Crystal record: Zn2TiSe2S2 (Fmm2)

Zn2TiSe2S2 was built from Cd2SnSe4 (I-42m) by replacing 50% of the Se by S in an ordered pattern, then replacing Sn by Ti, then replacing Cd by Zn.

How was it computed?
Our DFT code relaxed the cell in r2SCAN, with our DFT code's soft PAW datasets, plane waves to 500 eV, Gaussian smearing of 0.1 eV. A copy was also relaxed with the hybrid HSE06 (our DFT code), PBEsol (our DFT code) and the machine-learned potential PET-OMat-S.

Computing times, on virtual CPUs of a shared AMD EPYC server
Method | k-points | One run
r2SCAN (our DFT code) | 9×9×9 | 3.1 min on 1 CPU
PBEsol (our DFT code) | 9×9×9 | 2 min on 1 CPU
r2SCAN+rVV10 (VASP) | 9×9×9 | not given
HSE06 (our DFT code) | 9×9×9 | 65 s on 16 CPUs
HISS (our DFT code) | 9×9×9 | 69 s on 16 CPUs
PET-OMat-S | n/a | under 1 s on 1 CPU
One run is the wall time to compute the 7-atom cell from scratch, at fixed geometry with those k-points, plus any analysis of its bands, orbitals and charges, which differs between methods.

The formation energy's elemental references include the S8 molecule.

Where are the atoms?
The crystal is orthorhombic (Fmm2). Its primitive cell in extended XYZ format, in Å:
7
Lattice="-2.8054 2.8054 5.3536 2.8054 -2.8054 5.3536 2.7325 2.7325 -5.3536" pbc="T T T"
S 1.451 -1.451 4.055
S -1.451 1.451 4.055
Se 1.4 1.4 1.279
Se 1.332 1.332 6.633
Zn 2.769 -0.036 2.729
Zn -0.036 2.769 2.729
Ti 0 0 10.641

Ti has 2 S at 2.28 and 2 Se at 2.39 Å; Zn has 2 S at 2.34 and 2 Se at 2.46 Å.

What does the calculation predict?
Property | r2SCAN | HSE06 | PBEsol | PET-OMat-S
Band gap (eV) | 1.19 | 1.89 | 0.85 | n/a
Formation energy (eV/atom) | −0.996 | −0.968 | −0.795 | −0.823
Volume per atom (Å³) | 23.45 | 23.89 | 22.61 | 24.16
Bulk modulus (GPa) | n/a | n/a | 36 | 33
Harmonic-mean electron mass (m_e) | 0.634 | 0.596 | n/a | n/a
Harmonic-mean hole mass (m_e) | 0.72 | 0.69 | n/a | n/a
Shear modulus (GPa) | n/a | n/a | 18 | 17

In r2SCAN the gap is indirect; the valence edge is mainly Se p; the conduction edge is mainly Ti d.

What is known of its stability?
At 0 K, r2SCAN finds no imaginary vibration at the zone centre.